Magnetic moments of EuNi9As5 (P63/mmc)

The starting structure is that of SrNi9P5 (P63/mmc), with Sr replaced by Eu, and P replaced by As.

Method
VASP relaxed the atoms and the lattice in PBE+U, with PBE PAW potentials (Ni_pv, As, Eu), a 520 eV cutoff, Gaussian smearing of 0.1 eV, U = 6 eV on Eu f and 5×5×3 k-points along the computed cell's own vectors. The spins are collinear and spin–orbit coupling is left out, so no moment has an orbital part. An atom's moment is the part within a sphere round it, so the atoms' moments needn't add up to the cell's. In a test, a search of spin orders like the one below ended with antiparallel spins for three in four known antiferromagnets, and with parallel ones for seven in eight ferromagnets.

Computing times, on virtual CPUs of a shared Intel Xeon server
Method | k-points | Work | Runs | Total CPU time
PBE+U (VASP) | 5×5×3 | 1 cell of 30 atoms, relaxed | 5 | 36 h
A total includes any relaxation, mostly from another method's geometry, and further runs for band edges, spin states, other properties or references, whose cells and meshes can differ.

The PBE+U formation energy is against the pure elements, each relaxed by the same method, and has no fitted corrections. In a test on known compounds, such values lay typically 0.05 eV per atom from measured enthalpies, and over 0.18 in one case of ten. It doesn't show whether the crystal is stable against other compounds.

Structure
The crystal is hexagonal, P63/mmc (No. 194), with a = 6.744 Å, c = 11.168 Å. These and the sites are of the conventional cell, and the computed one has 30 atoms.

Element | Site | Position | Spin moment in PBE+U (μB)
Ni | 12k | 0.5356, 0.0712, 0.1065 | 0.01
Ni | 6h | 0.2087, 0.4174, 1/4 | 0.02
As | 6h | 0.3408, 0.1704, 1/4 | 0.00
As | 4f | 1/3, 2/3, 0.0610 | 0.00
Eu | 2a | 0, 0, 0 | 6.73

Results
Property | Method and value
Net spin moment of the 30-atom cell | PBE+U gives 14.37 μB
Formation energy | PBE+U gives −0.432 eV/atom
Volume | PBE+U gives 14.66 Å³ per atom

In PBE+U the state given has parallel spins, and no gap or one of under 0.1 eV. Its spins started with sizes of 1.5 μB on Ni and 7 μB on Eu. The crystal was first relaxed from a start with the spin of Eu opposed to those of the 3d metals, and two other patterns of signs were then tried at that geometry. The first state is the one given. The nearest other had antiparallel spins that cancel, and lay within 1 meV per atom of Eu of it, above or below. So small a difference leaves the true order open. The relaxation kept the symmetry of the atoms and their starting spins. Any distortions of under 0.02 Å were then averaged out.